Relaxed structures: YSc3O6

In YSc3O6, every Sc atom was replaced by Al or La. Each began in the structure of YSc3O6, and the atoms and the lattice relaxed within its symmetry.

YSc3O6 (R-3), relaxed in r2SCAN (VASP):
{"group": "R-3", "cell": {"a": 5.556, "c": 14.852}, "sites": [["O", "18f", 0.0028, 0.7089, 0.4067], ["Sc", "3b", 0, 0, 0.5], ["Sc", "6c", 0, 0, 0.3015], ["Y", "3a", 0, 0, 0]]}

YSc3O6 (R-3), relaxed in PBEsol (VASP):
{"group": "R-3", "cell": {"a": 5.524, "c": 14.761}, "sites": [["O", "18f", 0.0025, 0.7089, 0.4066], ["Sc", "3b", 0, 0, 0.5], ["Sc", "6c", 0, 0, 0.3014], ["Y", "3a", 0, 0, 0]]}

YSc3O6 (R-3), relaxed in LAK (VASP):
{"group": "R-3", "cell": {"a": 5.6, "c": 14.937}, "sites": [["O", "18f", 0.003, 0.2936, 0.4067], ["Sc", "3b", 0, 0, 0.5], ["Sc", "6c", 0, 0, 0.3011], ["Y", "3a", 0, 0, 0]]}

YSc3O6 (R-3), relaxed in MS-B86bl (VASP):
{"group": "R-3", "cell": {"a": 5.593, "c": 15.028}, "sites": [["O", "18f", 0.0015, 0.7085, 0.4063], ["Sc", "3b", 0, 0, 0.5], ["Sc", "6c", 0, 0, 0.3028], ["Y", "3a", 0, 0, 0]]}

YSc3O6 (R-3), relaxed in HSE12s (VASP):
{"group": "R-3", "cell": {"a": 5.524, "c": 14.834}, "sites": [["O", "18f", 0.0024, 0.7094, 0.4061], ["Sc", "3b", 0, 0, 0.5], ["Sc", "6c", 0, 0, 0.3024], ["Y", "3a", 0, 0, 0]]}

YAl3O6 (R-3), relaxed in r2SCAN (VASP):
{"group": "R-3", "cell": {"a": 5.146, "c": 13.691}, "sites": [["Al", "3b", 0, 0, 0.5], ["Al", "6c", 0, 0, 0.3074], ["O", "18f", 0.0279, 0.6313, 0.0776], ["Y", "3a", 0, 0, 0]]}

YAl3O6 (R-3), relaxed in PBEsol (VASP):
{"group": "R-3", "cell": {"a": 5.148, "c": 13.728}, "sites": [["Al", "3b", 0, 0, 0.5], ["Al", "6c", 0, 0, 0.3075], ["O", "18f", 0.0286, 0.3948, 0.0775], ["Y", "3a", 0, 0, 0]]}

YAl3O6 (R-3), relaxed in LAK (VASP):
{"group": "R-3", "cell": {"a": 5.173, "c": 13.736}, "sites": [["Al", "3b", 0, 0, 0.5], ["Al", "6c", 0, 0, 0.3066], ["O", "18f", 0.0279, 0.6305, 0.0777], ["Y", "3a", 0, 0, 0]]}

YAl3O6 (R-3), relaxed in MS-B86bl (VASP):
{"group": "R-3", "cell": {"a": 5.18, "c": 13.839}, "sites": [["Al", "3b", 0, 0, 0.5], ["Al", "6c", 0, 0, 0.308], ["O", "18f", 0.028, 0.6323, 0.0774], ["Y", "3a", 0, 0, 0]]}

YAl3O6 (R-3), relaxed in HSE12s (VASP):
{"group": "R-3", "cell": {"a": 5.11, "c": 13.61}, "sites": [["Al", "3b", 0, 0, 0.5], ["Al", "6c", 0, 0, 0.3082], ["O", "18f", 0.0282, 0.6314, 0.0773], ["Y", "3a", 0, 0, 0]]}

YAl3O6 (R-3), relaxed in HSE06 (VASP):
{"group": "R-3", "cell": {"a": 5.138, "c": 13.701}, "sites": [["Al", "3b", 0, 0, 0.5], ["Al", "6c", 0, 0, 0.3079], ["O", "18f", 0.0282, 0.396, 0.0773], ["Y", "3a", 0, 0, 0]]}

YLa3O6 (R-3), relaxed in r2SCAN (VASP):
{"group": "R-3", "cell": {"a": 6.092, "c": 16.459}, "sites": [["La", "3b", 0, 0, 0.5], ["La", "6c", 0, 0, 0.2887], ["O", "18f", 0.0203, 0.6285, 0.2655], ["Y", "3a", 0, 0, 0]]}

YLa3O6 (R-3), relaxed in PBEsol (VASP):
{"group": "R-3", "cell": {"a": 6.047, "c": 16.391}, "sites": [["La", "3b", 0, 0, 0.5], ["La", "6c", 0, 0, 0.2898], ["O", "18f", 0.0219, 0.3933, 0.2659], ["Y", "3a", 0, 0, 0]]}

YLa3O6 (R-3), relaxed in HSE06 (VASP):
{"group": "R-3", "cell": {"a": 6.071, "c": 16.53}, "sites": [["La", "3b", 0, 0, 0.5], ["La", "6c", 0, 0, 0.2903], ["O", "18f", 0.0209, 0.6288, 0.2657], ["Y", "3a", 0, 0, 0]]}
